Relaxed structures: AgNiAsCl

Biaxial strain was applied to AgNiAsCl in the (0001) plane. Positive strain is tensile. Indices refer to the conventional cell of the ordered crystal (R3m). The atoms and the rest of the lattice relaxed, so that the only stress is the imposed one.

AgNiAsCl (R3m), -0.8% biaxial strain in the (0001) plane, relaxed in PBE (VASP):
{"group": "R3m", "cell": {"a": 3.395, "c": 22.256}, "sites": [["Ag", "3a", 0, 0, 0.8499], ["As", "3a", 0, 0, 0.2727], ["Cl", "3a", 0, 0, 0.7336], ["Ni", "3a", 0, 0, 0.9999]]}

AgNiAsCl (R3m), +0.8% biaxial strain in the (0001) plane, relaxed in PBE (VASP):
{"group": "R3m", "cell": {"a": 3.449, "c": 21.934}, "sites": [["Ag", "3a", 0, 0, 0.8511], ["As", "3a", 0, 0, 0.2726], ["Cl", "3a", 0, 0, 0.733], ["Ni", "3a", 0, 0, 0.9993]]}

AgNiAsCl (R3m), +1.6% biaxial strain in the (0001) plane, relaxed in PBE (VASP):
{"group": "R3m", "cell": {"a": 3.477, "c": 21.772}, "sites": [["Ag", "3a", 0, 0, 0.8518], ["As", "3a", 0, 0, 0.2725], ["Cl", "3a", 0, 0, 0.7327], ["Ni", "3a", 0, 0, 0.999]]}

AgNiAsCl (R3m), +1.6% biaxial strain in the (0001) plane, other dimensions held, relaxed in PBE (VASP):
{"group": "R3m", "cell": {"a": 3.477, "c": 22.095}, "sites": [["Ag", "3a", 0, 0, 0.8517], ["As", "3a", 0, 0, 0.2729], ["Cl", "3a", 0, 0, 0.7325], ["Ni", "3a", 0, 0, 0.9989]]}
